Relaxed structures: HfZn2

One point defect at a time was put into HfZn2: Zn vacancy; Hf vacancy; H interstitial. The perfect cell has 24 atoms. Its lattice was held, and the atoms relaxed.

A neutral Zn vacancy in HfZn2 (Fd-3m), 24-atom cell, relaxed in PBE (GPAW):
{"group": "R-3m", "cell": {"a": 10.383, "c": 12.717}, "sites": [["Hf", "6c", 0, 0, 0.3751], ["Hf", "18h", 0.0043, 0.5021, 0.3757], ["Zn", "9e", 0, 0.5, 0], ["Zn", "18g", 0, 0.2508, 0.5], ["Zn", "18h", 0.0821, 0.1642, 0.1605]]}

A neutral Hf vacancy in HfZn2 (Fd-3m), 24-atom cell, relaxed in PBE (GPAW):
{"group": "P-43m", "cell": {"a": 7.342}, "sites": [["Hf", "3c", 0, 0.5, 0.5], ["Hf", "4e", 0.2352, 0.2352, 0.7648], ["Zn", "4e", 0.376, 0.376, 0.376], ["Zn", "12i", 0.1271, 0.1271, 0.3784]]}

A neutral H interstitial in HfZn2 (Fd-3m), 24-atom cell, relaxed in PBE (GPAW):
25
Lattice="0 0 7.3419 7.3419 0 0 0 7.3419 0" pbc="T T T"
Zn 4.603 0.894 0.905
Zn 6.409 2.757 0.914
Zn 0.894 4.603 0.905
Zn 2.757 6.409 0.914
H 3.135 3.135 1.677
Hf 1.802 1.802 1.834
Hf 5.52 5.52 1.837
Zn 6.43 0.898 2.745
Zn 0.898 6.43 2.745
Zn 4.665 2.721 2.82
Zn 2.721 4.665 2.82
Hf 3.673 0.01 3.673
Hf 0.01 3.673 3.673
Zn 0.913 0.913 4.598
Zn 2.75 2.75 4.578
Zn 4.595 4.595 4.573
Zn 6.424 6.424 4.588
Hf 5.51 1.826 5.515
Hf 1.826 5.51 5.515
Zn 2.753 0.922 6.429
Zn 0.922 2.753 6.429
Zn 6.424 4.584 6.407
Zn 4.584 6.424 6.407
Hf 3.685 3.685 7.298
Hf 7.336 7.336 7.326
